Relaxed structures: RhNiZn2

In RhNiZn2, every Rh atom was replaced by Co, Cu or Ag. Each began in the structure of RhNiZn2, and the atoms and the lattice relaxed within its symmetry.

RhNiZn2 (P4/mmm), relaxed in SOGGA (VASP):
{"group": "P4/mmm", "cell": {"a": 4.056, "c": 2.993}, "sites": [["Ni", "1a", 0, 0, 0], ["Rh", "1c", 0.5, 0.5, 0], ["Zn", "2e", 0, 0.5, 0.5]]}

RhNiZn2 (P4/mmm), relaxed in vdW-DF-cx (VASP):
{"group": "P4/mmm", "cell": {"a": 4.078, "c": 3.012}, "sites": [["Ni", "1a", 0, 0, 0], ["Rh", "1c", 0.5, 0.5, 0], ["Zn", "2e", 0, 0.5, 0.5]]}

RhNiZn2 (P4/mmm), relaxed in HSE03 (our DFT code):
{"group": "P4/mmm", "cell": {"a": 4.101, "c": 3.024}, "sites": [["Ni", "1a", 0, 0, 0], ["Rh", "1c", 0.5, 0.5, 0], ["Zn", "2e", 0, 0.5, 0.5]]}

RhNiZn2 (P4/mmm), relaxed in HSE06 (our DFT code):
{"group": "P4/mmm", "cell": {"a": 4.099, "c": 3.02}, "sites": [["Ni", "1a", 0, 0, 0], ["Rh", "1c", 0.5, 0.5, 0], ["Zn", "2e", 0, 0.5, 0.5]]}

CoNiZn2 (P4/mmm), relaxed in r2SCAN (our DFT code):
{"group": "P4/mmm", "cell": {"a": 3.977, "c": 2.891}, "sites": [["Co", "1c", 0.5, 0.5, 0], ["Ni", "1a", 0, 0, 0], ["Zn", "2e", 0, 0.5, 0.5]]}

CoNiZn2 (P4/mmm), relaxed in PBEsol (our DFT code):
{"group": "P4/mmm", "cell": {"a": 3.976, "c": 2.87}, "sites": [["Co", "1c", 0.5, 0.5, 0], ["Ni", "1a", 0, 0, 0], ["Zn", "2e", 0, 0.5, 0.5]]}

CoNiZn2 (P4/mmm), relaxed in SOGGA (VASP):
{"group": "P4/mmm", "cell": {"a": 3.971, "c": 2.862}, "sites": [["Co", "1c", 0.5, 0.5, 0], ["Ni", "1a", 0, 0, 0], ["Zn", "2e", 0, 0.5, 0.5]]}

CoNiZn2 (P4/mmm), relaxed in vdW-DF-cx (VASP):
{"group": "P4/mmm", "cell": {"a": 3.987, "c": 2.887}, "sites": [["Co", "1c", 0.5, 0.5, 0], ["Ni", "1a", 0, 0, 0], ["Zn", "2e", 0, 0.5, 0.5]]}

CoNiZn2 (P4/mmm), relaxed in r2SCAN+rVV10 (our DFT code):
{"group": "P4/mmm", "cell": {"a": 3.963, "c": 2.88}, "sites": [["Co", "1c", 0.5, 0.5, 0], ["Ni", "1a", 0, 0, 0], ["Zn", "2e", 0, 0.5, 0.5]]}

CoNiZn2 (P4/mmm), relaxed in HSE03 (our DFT code):
{"group": "P4/mmm", "cell": {"a": 3.989, "c": 2.935}, "sites": [["Co", "1c", 0.5, 0.5, 0], ["Ni", "1a", 0, 0, 0], ["Zn", "2e", 0, 0.5, 0.5]]}

CoNiZn2 (P4/mmm), relaxed in HSE06 (our DFT code):
{"group": "P4/mmm", "cell": {"a": 3.987, "c": 2.93}, "sites": [["Co", "1c", 0.5, 0.5, 0], ["Ni", "1a", 0, 0, 0], ["Zn", "2e", 0, 0.5, 0.5]]}

CuNiZn2 (P4/mmm), relaxed in r2SCAN (our DFT code):
{"group": "P4/mmm", "cell": {"a": 3.799, "c": 3.322}, "sites": [["Cu", "1c", 0.5, 0.5, 0], ["Ni", "1a", 0, 0, 0], ["Zn", "2e", 0, 0.5, 0.5]]}

CuNiZn2 (P4/mmm), relaxed in PBEsol (our DFT code):
{"group": "P4/mmm", "cell": {"a": 3.762, "c": 3.354}, "sites": [["Cu", "1c", 0.5, 0.5, 0], ["Ni", "1a", 0, 0, 0], ["Zn", "2e", 0, 0.5, 0.5]]}

CuNiZn2 (P4/mmm), relaxed in SOGGA (VASP):
{"group": "P4/mmm", "cell": {"a": 3.758, "c": 3.34}, "sites": [["Cu", "1c", 0.5, 0.5, 0], ["Ni", "1a", 0, 0, 0], ["Zn", "2e", 0, 0.5, 0.5]]}

CuNiZn2 (P4/mmm), relaxed in vdW-DF-cx (VASP):
{"group": "P4/mmm", "cell": {"a": 3.79, "c": 3.353}, "sites": [["Cu", "1c", 0.5, 0.5, 0], ["Ni", "1a", 0, 0, 0], ["Zn", "2e", 0, 0.5, 0.5]]}

CuNiZn2 (P4/mmm), relaxed in r2SCAN+rVV10 (our DFT code):
{"group": "P4/mmm", "cell": {"a": 3.782, "c": 3.312}, "sites": [["Cu", "1c", 0.5, 0.5, 0], ["Ni", "1a", 0, 0, 0], ["Zn", "2e", 0, 0.5, 0.5]]}

CuNiZn2 (P4/mmm), relaxed in HSE03 (our DFT code):
{"group": "P4/mmm", "cell": {"a": 3.925, "c": 3.232}, "sites": [["Cu", "1c", 0.5, 0.5, 0], ["Ni", "1a", 0, 0, 0], ["Zn", "2e", 0, 0.5, 0.5]]}

CuNiZn2 (P4/mmm), relaxed in HSE06 (our DFT code):
{"group": "P4/mmm", "cell": {"a": 3.923, "c": 3.228}, "sites": [["Cu", "1c", 0.5, 0.5, 0], ["Ni", "1a", 0, 0, 0], ["Zn", "2e", 0, 0.5, 0.5]]}

AgNiZn2 (P4/mmm), relaxed in PBEsol (our DFT code):
{"group": "P4/mmm", "cell": {"a": 3.879, "c": 3.538}, "sites": [["Ag", "1c", 0.5, 0.5, 0], ["Ni", "1a", 0, 0, 0], ["Zn", "2e", 0, 0.5, 0.5]]}

AgNiZn2 (P4/mmm), relaxed in SOGGA (VASP):
{"group": "P4/mmm", "cell": {"a": 3.842, "c": 3.57}, "sites": [["Ag", "1c", 0.5, 0.5, 0], ["Ni", "1a", 0, 0, 0], ["Zn", "2e", 0, 0.5, 0.5]]}

AgNiZn2 (P4/mmm), relaxed in vdW-DF-cx (VASP):
{"group": "P4/mmm", "cell": {"a": 3.898, "c": 3.544}, "sites": [["Ag", "1c", 0.5, 0.5, 0], ["Ni", "1a", 0, 0, 0], ["Zn", "2e", 0, 0.5, 0.5]]}

AgNiZn2 (P4/mmm), relaxed in r2SCAN+rVV10 (our DFT code):
{"group": "P4/mmm", "cell": {"a": 3.894, "c": 3.518}, "sites": [["Ag", "1c", 0.5, 0.5, 0], ["Ni", "1a", 0, 0, 0], ["Zn", "2e", 0, 0.5, 0.5]]}

AgNiZn2 (P4/mmm), relaxed in HSE03 (our DFT code):
{"group": "P4/mmm", "cell": {"a": 3.928, "c": 3.611}, "sites": [["Ag", "1c", 0.5, 0.5, 0], ["Ni", "1a", 0, 0, 0], ["Zn", "2e", 0, 0.5, 0.5]]}

AgNiZn2 (P4/mmm), relaxed in HSE06 (our DFT code):
{"group": "P4/mmm", "cell": {"a": 3.925, "c": 3.607}, "sites": [["Ag", "1c", 0.5, 0.5, 0], ["Ni", "1a", 0, 0, 0], ["Zn", "2e", 0, 0.5, 0.5]]}

AgNiZn2 (P4/mmm), held on the lattice of RhNiZn2, spin-polarized, relaxed in r2SCAN (our DFT code):
{"group": "P4/mmm", "cell": {"a": 4.078, "c": 3.009}, "sites": [["Ag", "1c", 0.5, 0.5, 0], ["Ni", "1a", 0, 0, 0], ["Zn", "2e", 0, 0.5, 0.5]]}

AgNiZn2 (P4/mmm), held on the lattice of RhNiZn2, spin-polarized, relaxed in PBEsol (our DFT code):
{"group": "P4/mmm", "cell": {"a": 4.063, "c": 3.001}, "sites": [["Ag", "1c", 0.5, 0.5, 0], ["Ni", "1a", 0, 0, 0], ["Zn", "2e", 0, 0.5, 0.5]]}

AgNiZn2 (P4/mmm), held on the lattice of RhNiZn2, spin-polarized, relaxed in SOGGA (VASP):
{"group": "P4/mmm", "cell": {"a": 4.056, "c": 2.993}, "sites": [["Ag", "1c", 0.5, 0.5, 0], ["Ni", "1a", 0, 0, 0], ["Zn", "2e", 0, 0.5, 0.5]]}

AgNiZn2 (P4/mmm), held on the lattice of RhNiZn2, spin-polarized, relaxed in vdW-DF-cx (VASP):
{"group": "P4/mmm", "cell": {"a": 4.078, "c": 3.012}, "sites": [["Ag", "1c", 0.5, 0.5, 0], ["Ni", "1a", 0, 0, 0], ["Zn", "2e", 0, 0.5, 0.5]]}

AgNiZn2 (P4/mmm), held on the lattice of RhNiZn2, spin-polarized, relaxed in r2SCAN+rVV10 (our DFT code):
{"group": "P4/mmm", "cell": {"a": 4.061, "c": 3.0}, "sites": [["Ag", "1c", 0.5, 0.5, 0], ["Ni", "1a", 0, 0, 0], ["Zn", "2e", 0, 0.5, 0.5]]}
